Orthorhombic Ti2VCo6Sn3 from first principles

Ti2VCo6Sn3 was built from VCo2Sn (Fm-3m) by replacing 66.7% of the V by Ti in an ordered pattern.

Structure relaxed by PBEsol in a DFT program. Relaxed separately: the machine-learned potential PET-OMat-S and r2SCAN.

Computing times, on virtual CPUs of a shared AMD EPYC server
Method | k-points | One run
PBEsol | 7×7×7 | 1.9 min on 2 CPUs
r2SCAN | 7×7×7 | 88 s on 2 CPUs
PET-OMat-S | n/a | under 1 s on 1 CPU
PBEsol+DMFT (w2dynamics) | 8×8×8 | not given
One run is the wall time to compute the 12-atom cell from scratch, at fixed geometry with those k-points, plus any analysis of its bands, orbitals and charges, which differs between methods. DMFT's k-points and times are for primitive cells, which can have fewer atoms, and one run covers its bands and all the iterations of its loop.

Bulk Ti2VCo6Sn3 was computed with parallel spins. At its relaxed geometry under PBEsol, the lower of two antiparallel starts ends about 20 meV per magnetic atom higher, and no other order was tried.

Property | PBEsol | PET-OMat-S | r2SCAN
Formation energy (eV/atom) | −0.317 | −0.287 | −0.301
Spin moment per atom (μB) | 0.57 | n/a | 0.58
Volume per atom (Å³) | 13.38 | 13.94 | 13.71
Bulk modulus (GPa) | n/a | 161 | 178

It has no band gap in PBEsol, and the states at the Fermi level are mainly Co d and V d. The hybrid HSE06 in a DFT program has no result, as its electronic state failed the program's own checks. Dynamical mean-field theory (PBEsol+DMFT in w2dynamics; U = 7.3 eV and J = 0.88 eV on Co d; U = 3.7 eV and J = 0.57 eV on Ti d; U = 4.9 eV and J = 0.64 eV on V d) describes the paramagnet at 600 K. Such results depend on U and J. The paramagnet is a metal whose quasiparticles are damped, so its mass enhancement is rough. It has a mass enhancement of 2.0 and no large unscreened d moment.

At 0 K, PBEsol finds no imaginary vibration at the zone centre.

The crystal is orthorhombic (Immm). Its primitive cell in POSCAR format:
Ti2VCo6Sn3
1.0
0 2.9888 2.9888
5.9939 0 0
-2.997 2.9882 -5.977
Ti V Co Sn
2 1 6 3
Direct
0.0002 0.0002 0.0004
0.3331 0.3331 0.6662
0.6667 0.6667 0.3333
0.5009 0.2527 0.0018
0.8324 0.5842 0.6649
0.1667 0.9138 0.3333
0.5009 0.7491 0.0018
0.8324 0.0807 0.6649
0.1667 0.4196 0.3333
0 0.5 0.0001
0.3333 0.8333 0.6666
0.6667 0.1667 0.3333